Relaxed structures: Mg3Pd4Al2

Films of Mg3Pd4Al2 were cut with (0001), (10-10), (11-20) or (10-11) faces. Each has the bulk's composition, and bare surfaces. Indices refer to the conventional cell of the ordered crystal (P-3m1). The in-plane lattice was held at the bulk's, and all atoms relaxed.

The (0001) surface of Mg3Pd4Al2 (P-3m1), 8.4 Å film, relaxed in r2SCAN:
9
Lattice="4.3703 0 0 -2.1852 3.7848 0 0 0 20.1332" pbc="T T F"
Mg 2.185 1.262 6.501
Pd 0 0 7.52
Al 0 2.523 8.215
Pd 2.185 1.262 9.211
Mg 0 0 10.067
Pd 0 2.523 10.922
Al 2.185 1.262 11.918
Pd 0 0 12.613
Mg 0 2.523 13.632

The (0001) surface of Mg3Pd4Al2 (P-3m1), 8.4 Å film, relaxed in PBEsol:
9
Lattice="4.3546 0 0 -2.1773 3.7712 0 0 0 20.1332" pbc="T T F"
Mg 2.177 1.257 6.492
Pd 0 0 7.526
Al 0 2.514 8.232
Pd 2.177 1.257 9.204
Mg 0 0 10.067
Pd 0 2.514 10.929
Al 2.177 1.257 11.901
Pd 0 0 12.607
Mg 0 2.514 13.641

The (10-10) surface of Mg3Pd4Al2 (P-3m1), 11.3 Å film, relaxed in r2SCAN:
27
Lattice="4.3703 0 0 0 8.3766 0 0 0 23.057" pbc="T T F"
Mg 0 3.713 6.408
Pd 0 0.981 6.7
Al 0 6.685 6.687
Mg 2.185 0.013 7.635
Pd 2.185 5.65 7.603
Pd 2.185 2.747 7.837
Al 0 1.772 9.019
Mg 0 4.798 9.012
Pd 0 7.493 9.077
Al 2.185 6.598 10.199
Pd 2.185 0.893 10.274
Mg 2.185 3.554 10.302
Mg 0 0 11.528
Pd 0 2.681 11.527
Pd 0 5.696 11.53
Mg 2.185 4.823 12.755
Pd 2.185 7.483 12.783
Al 2.185 1.778 12.858
Pd 0 0.884 13.98
Mg 0 3.579 14.045
Al 0 6.604 14.038
Pd 2.185 5.629 15.22
Mg 2.185 8.364 15.422
Pd 2.185 2.726 15.454
Al 0 1.692 16.37
Pd 0 7.396 16.357
Mg 0 4.664 16.649

The (10-10) surface of Mg3Pd4Al2 (P-3m1), 11.3 Å film, relaxed in PBEsol:
27
Lattice="4.3546 0 0 0 8.3522 0 0 0 23.057" pbc="T T F"
Mg 0 3.697 6.405
Pd 0 0.991 6.728
Al 0 6.676 6.694
Mg 2.177 0.012 7.64
Pd 2.177 5.627 7.621
Pd 2.177 2.738 7.849
Al 0 1.766 9.045
Mg 0 4.775 9.003
Pd 0 7.47 9.085
Al 2.177 6.589 10.205
Pd 2.177 0.897 10.279
Mg 2.177 3.557 10.305
Mg 0 0 11.528
Pd 0 2.678 11.541
Pd 0 5.674 11.516
Mg 2.177 4.795 12.752
Pd 2.177 7.455 12.778
Al 2.177 1.763 12.852
Pd 0 0.882 13.972
Al 0 6.586 14.012
Mg 0 3.577 14.054
Pd 2.177 5.615 15.208
Pd 2.177 2.725 15.436
Mg 2.177 8.34 15.417
Pd 0 7.361 16.329
Al 0 1.677 16.363
Mg 0 4.655 16.652

The (11-20) surface of Mg3Pd4Al2 (P-3m1), 8.7 Å film, relaxed in r2SCAN:
36
Lattice="8.3766 0 0 0 7.5696 0 0 0 19.5322" pbc="T T F"
Mg 4.846 1.419 6.146
Mg 3.531 6.151 6.146
Mg 0 3.785 6.316
Al 1.764 1.184 6.567
Pd 7.518 1.211 6.631
Pd 2.705 3.649 6.642
Pd 5.671 3.92 6.642
Pd 0.858 6.359 6.631
Al 6.612 6.385 6.567
Mg 3.674 2.414 8.612
Al 6.638 2.558 8.629
Al 1.738 5.011 8.629
Mg 4.703 5.155 8.612
Pd 0.92 2.494 8.677
Pd 7.456 5.075 8.677
Mg 0 0 8.752
Pd 5.648 0.102 8.751
Pd 2.728 7.468 8.751
Pd 2.728 3.683 10.781
Mg 0 3.785 10.78
Pd 5.648 3.887 10.781
Al 1.738 1.226 10.903
Pd 7.456 1.29 10.855
Mg 4.703 1.371 10.92
Mg 3.674 6.199 10.92
Pd 0.92 6.279 10.855
Al 6.638 6.343 10.903
Pd 5.671 0.136 12.891
Pd 0.858 2.574 12.901
Pd 7.518 4.996 12.901
Pd 2.705 7.434 12.891
Al 6.612 2.601 12.965
Al 1.764 4.969 12.965
Mg 0 0 13.217
Mg 3.531 2.366 13.386
Mg 4.846 5.204 13.386

The (11-20) surface of Mg3Pd4Al2 (P-3m1), 8.7 Å film, relaxed in PBEsol:
36
Lattice="8.3522 0 0 0 7.5423 0 0 0 19.5322" pbc="T T F"
Mg 4.831 1.428 6.115
Mg 3.521 6.114 6.115
Mg 0 3.771 6.297
Al 1.759 1.177 6.579
Pd 7.495 1.209 6.646
Pd 0.857 6.333 6.646
Al 6.593 6.365 6.579
Pd 2.696 3.637 6.657
Pd 5.656 3.906 6.657
Mg 3.686 2.391 8.605
Al 6.629 2.553 8.64
Al 1.723 4.989 8.64
Mg 4.666 5.151 8.605
Pd 0.926 2.485 8.676
Pd 7.426 5.057 8.676
Mg 0 0 8.761
Pd 5.63 0.116 8.76
Pd 2.722 7.426 8.76
Pd 2.722 3.655 10.772
Mg 0 3.771 10.771
Pd 5.63 3.887 10.772
Al 1.723 1.218 10.893
Pd 7.426 1.286 10.857
Mg 4.666 1.38 10.927
Mg 3.686 6.162 10.927
Pd 0.926 6.257 10.857
Al 6.629 6.324 10.893
Pd 5.656 0.135 12.875
Pd 0.857 2.562 12.886
Pd 7.495 4.98 12.886
Pd 2.696 7.408 12.875
Al 6.593 2.594 12.954
Al 1.759 4.948 12.954
Mg 0 0 13.235
Mg 3.521 2.343 13.418
Mg 4.831 5.199 13.418

The (10-11) surface of Mg3Pd4Al2 (P-3m1), 10.3 Å film, relaxed in r2SCAN:
27
Lattice="4.3703 0 0 -2.1852 9.192 0 0 0 22.9116" pbc="T T F"
Mg 0 5.779 6.62
Pd 0 1.952 6.733
Pd 2.185 3.93 7.051
Al 2.185 8.693 7.589
Mg 2.185 1.328 7.984
Al 0 3.668 8.51
Pd 0 7.788 8.522
Mg 2.185 5.859 8.708
Pd 0 1.261 9.581
Pd 2.185 3.388 9.945
Pd 0 5.62 10.445
Mg 2.185 7.982 10.488
Al 2.185 1 11.063
Mg 0 3.113 11.456
Al 2.185 5.226 11.849
Mg 0 7.437 12.423
Pd 0 0.607 12.467
Pd 2.185 2.839 12.966
Pd 0 4.966 13.331
Mg 2.185 0.368 14.203
Al 0 2.559 14.401
Pd 2.185 7.631 14.389
Mg 2.185 4.899 14.928
Al 0 6.726 15.323
Pd 2.185 2.297 15.86
Pd 0 4.275 16.178
Mg 0 0.448 16.292

The (10-11) surface of Mg3Pd4Al2 (P-3m1), 10.3 Å film, relaxed in PBEsol:
27
Lattice="4.3546 0 0 -2.1773 9.1641 0 0 0 22.9116" pbc="T T F"
Mg 0 5.692 6.588
Pd 0 1.962 6.768
Pd 2.177 3.877 7.078
Al 2.177 8.663 7.585
Mg 2.177 1.299 7.996
Al 0 3.658 8.544
Pd 0 7.724 8.508
Mg 2.177 5.842 8.691
Pd 0 1.254 9.594
Pd 2.177 3.381 9.953
Pd 0 5.615 10.455
Mg 2.177 7.94 10.477
Al 2.177 1.002 11.064
Mg 0 3.104 11.456
Al 2.177 5.206 11.847
Mg 0 7.432 12.435
Pd 0 0.593 12.456
Pd 2.177 2.827 12.959
Pd 0 4.954 13.317
Mg 2.177 0.366 14.22
Al 0 2.55 14.368
Pd 2.177 7.648 14.404
Mg 2.177 4.909 14.915
Al 0 6.709 15.326
Pd 2.177 2.331 15.834
Pd 0 4.246 16.144
Mg 0 0.516 16.324
